Relaxed structures: Ba4TeSI2

In Ba4TeSI2, a fraction x of the S atoms was replaced by Se. Every composition used one cell of 16 atoms with 2 of these sites, and the atoms and the lattice relaxed.

Ba8Te2SeSI4 (Immm), relaxed in PBEsol (GPAW):
{"group": "Immm", "cell": {"a": 9.539, "b": 9.576, "c": 13.52}, "sites": [["Ba", "4i", 0, 0, 0.2431], ["Ba", "4j", 0, 0.5, 0.2615], ["Ba", "8n", 0.2459, 0.2667, 0.5], ["I", "8k", 0.25, 0.25, 0.25], ["S", "2b", 0, 0.5, 0.5], ["Se", "2a", 0, 0, 0], ["Te", "2c", 0, 0, 0.5], ["Te", "2d", 0, 0.5, 0]]}

Ba4TeSeI2 (Cmmm), relaxed in r2SCAN (VASP):
{"group": "Cmmm", "cell": {"a": 9.752, "b": 13.785, "c": 4.865}, "sites": [["Ba", "4g", 0.2368, 0.5, 0], ["Ba", "4j", 0, 0.2571, 0.5], ["I", "4e", 0.25, 0.25, 0], ["Se", "2c", 0, 0.5, 0.5], ["Te", "2d", 0, 0, 0.5]]}

Ba4TeSeI2 (Cmmm), relaxed in PBEsol (GPAW):
{"group": "Cmmm", "cell": {"a": 9.608, "b": 13.573, "c": 4.792}, "sites": [["Ba", "4g", 0.2371, 0, 0], ["Ba", "4j", 0, 0.2431, 0.5], ["I", "4e", 0.25, 0.25, 0], ["Se", "2d", 0, 0, 0.5], ["Te", "2c", 0, 0.5, 0.5]]}
